Computed properties of In5GaPAs5 (Cm)

This crystal was derived from In5GaPSb5 (Cm; itself made from InSb by substitution) by replacing Sb by As.

Structure relaxed by PBE in the program VASP. Also run on that structure: mBJ (VASP). Relaxed separately: the machine-learned potential SevenNet-l3i5.

Computing times, on virtual CPUs of a shared server
Method | k-points | One run
PBE (VASP) | 6×6×2 | 3.2 min on 4 CPUs
mBJ (VASP) | 6×6×2 | 3.3 min on 8 CPUs
HSE06 (VASP) | 3×3×1 | 8.1 min on 4 CPUs
SevenNet-l3i5 | n/a | under 1 s on 1 CPU
One run is the wall time to compute the 12-atom cell from scratch, at fixed geometry with those k-points, plus any analysis of its bands, orbitals and charges, which differs between methods.

The formation energy's elemental references include orthorhombic P.

{"space_group": "Cm (No. 8)", "abc_angstrom": [14.245, 4.297, 12.172], "angles": [90, 115.3, 90], "sites": [["P", "2a", 0.1728, 0, 0.4702], ["Ga", "2a", 0.3283, 0, 0.6596], ["In", "2a", 0.9976, 0, 0.9946], ["In", "2a", 0.0043, 0, 0.5042], ["In", "2a", 0.6699, 0, 0.3458], ["In", "2a", 0.3334, 0, 0.1675], ["In", "2a", 0.6663, 0, 0.8276], ["As", "2a", 0.4904, 0, 0.6252], ["As", "2a", 0.8347, 0, 0.2955], ["As", "2a", 0.5031, 0, 0.1282], ["As", "2a", 0.168, 0, 0.956], ["As", "2a", 0.8312, 0, 0.7755]]}

Ga has 3 As at 2.52 to 2.56 and 1 P at 2.42 Å.

At 0 K, SevenNet-l3i5 finds no imaginary vibration in a supercell of 48 atoms.

Method | Band gap (eV) | Formation energy (eV/atom) | Volume per atom (Å³) | Bulk modulus (GPa)
PBE | 0.00 | −0.247 | 28.07 | n/a
mBJ | 0.52 | n/a | n/a | n/a
SevenNet-l3i5 | n/a | −0.251 | 28.10 | 51

It has no band gap in PBE.